Relaxed structures: InAlO3

In InAlO3, one In atom in 8 was replaced by Ge, Cd or Pb. All runs used one cell of 40 atoms, in which the atoms and the lattice relaxed.

Cd substituting for In in InAlO3 (R32), 1 in 8, spin-polarized, relaxed in PBEsol (VASP):
{"group": "R3", "cell": {"a": 10.404, "c": 13.604}, "sites": [["Al", "3a", 0, 0, 0.1038], ["Al", "3a", 0, 0, 0.8971], ["Al", "9b", 0.0009, 0.5004, 0.8969], ["Al", "9b", 0.1659, 0.8322, 0.4368], ["Cd", "3a", 0, 0, 0.3859], ["In", "3a", 0, 0, 0.5996], ["In", "9b", 0.0007, 0.5006, 0.608], ["In", "9b", 0.0014, 0.4996, 0.3922], ["O", "9b", 0.0004, 0.636, 0.0012], ["O", "9b", 0.0007, 0.826, 0.502], ["O", "9b", 0.0011, 0.3314, 0.4997], ["O", "9b", 0.0014, 0.8358, 0.1677], ["O", "9b", 0.0337, 0.2072, 0.3328], ["O", "9b", 0.1352, 0.0008, 0.0005], ["O", "9b", 0.1658, 0.1646, 0.8338], ["O", "9b", 0.17, 0.4715, 0.3329]]}
